Computed properties of Re2AgAl (P4/mmm)

The starting structure is that of MnZn (Pm-3m), with Mn replaced by Re and Zn replaced by equal parts of Ag and Al in one ordered arrangement.

VASP relaxed the cell in r2SCAN, with PBE PAW potentials (Al, Ag, Re), a 450 eV cutoff, Gaussian smearing of 0.1 eV. A copy was also relaxed with PBE (VASP).

Computing times, on virtual CPUs of a shared server
Method | k-points | One run
r2SCAN (VASP) | 12×12×5 | not given
r2SCAN (GPAW) | 12×12×5 | 1.9 min on 4 CPUs
PBE (VASP) | 12×12×5 | not given
r2SCAN+rVV10 (VASP) | 12×12×5 | not given
One run is the wall time to compute the 4-atom cell from scratch, at fixed geometry with those k-points, plus any analysis of its bands, orbitals and charges, which differs between methods.

A machine-learned potential finds that this structure, once disturbed, distorts and gains at least 35 meV per atom. The density of states is a broadened average over interpolated bands, and can be 20% or more from the value at the Fermi level itself. The Fermi velocity is from interpolated bands, which at times puts it 10 to 20% too low.

The crystal is tetragonal (P4/mmm). Its primitive cell in POSCAR format:
Re2AgAl
1.0
2.925 0 0
0 2.925 0
0 0 6.9621
Al Ag Re
1 1 2
Direct
0.5 0.5 0.5
0.5 0.5 0
0 0 0.7221
0 0 0.2779

In r2SCAN it is unstable against its elements.

Formation energy (eV/atom): r2SCAN gives 0.527
Volume per atom (Å³): r2SCAN gives 14.89, PBE gives 15.19
Density of states at E_F (states/eV per atom): r2SCAN gives 0.90, PBE gives 0.94
Mean Fermi velocity (10⁵ m/s): r2SCAN gives 4.2, PBE gives 4.1

It has no band gap in r2SCAN, and the states at the Fermi level are mainly Re d. The machine-learned potential PET-OMAD-S has no result, as it relaxes the parent to another structure.